Computed properties of BaSr2CdTe4 (P2/m)

BaSr2CdTe4 was modelled from BaSr2CaTe4 (P2/m) by replacing Ca by Cd.

Method
The geometry is from PBEsol (GPAW, 550 eV cutoff) under symmetry constraints. Single-point runs followed with the hybrid HSE06 (VASP). Values from the machine-learned potential MACE-MPA-0 follow a separate relaxation.

Computing times, on virtual CPUs of a shared AMD EPYC server
Method | k-points | One run
PBEsol (GPAW) | 3×5×3 | 3.3 min on 2 CPUs
r2SCAN (VASP) | 3×5×3 | not given
MS-PBEl (VASP) | 3×5×3 | not given
B1WC (VASP) | 2×3×2 | not given
HSE06 (VASP) | 2×4×2 | not given
MACE-MPA-0 | n/a | under 1 s on 1 CPU
One run is the wall time to compute the 8-atom cell from scratch, at fixed geometry with those k-points, plus any analysis of its bands, orbitals and charges, which differs between methods. Semilocal runs correct the energies, forces and stresses of HSE06 (VASP) for a coarse k-mesh, and a single run's time leaves them out.

A machine-learned potential finds that this structure, once disturbed, distorts and gains at least 16 meV per atom. Spin-orbit coupling is left out of the properties listed below, though the crystal holds Te. The HSE06 k-mesh is coarse, which can put its gap about 0.05 eV off.

Structure
The crystal is monoclinic (P2/m). Its primitive cell in extended XYZ format, in Å:
8
Lattice="8.1554 0 -0.0428 0 4.6147 0 -2.7583 0 7.5957" pbc="T T T"
Cd -1.379 2.307 3.798
Sr 4.078 2.307 -0.021
Sr 2.699 0 3.776
Te -0.129 0 5.435
Te 5.526 0 2.118
Te 1.416 2.307 1.95
Te 3.981 2.307 5.603
Ba 0 0 0

Ba has 6 Te at 3.34 to 3.40 Å; Sr has 6 Te at 3.21 to 3.46 Å; Cd has 6 Te at 3.09 to 3.35 Å.

Properties
Band gap (eV): PBEsol gives 0.60, HSE06 gives 1.46
Formation energy (eV/atom): PBEsol gives −1.275, MACE-MPA-0 gives −1.342
Volume per atom (Å³): PBEsol gives 35.66, MACE-MPA-0 gives 37.38
Bulk modulus (GPa): PBEsol gives 35, MACE-MPA-0 gives 33
Harmonic-mean electron mass (m_e): PBEsol gives 0.114
Harmonic-mean hole mass (m_e): PBEsol gives 0.27, HSE06 gives 0.34

In PBEsol the gap is direct; the valence edge is mainly Te p; the conduction edge is mainly Cd s and Te s.

Stability
At 0 K, PBEsol finds it unstable, with imaginary vibration at the zone centre (down to 37i cm⁻¹).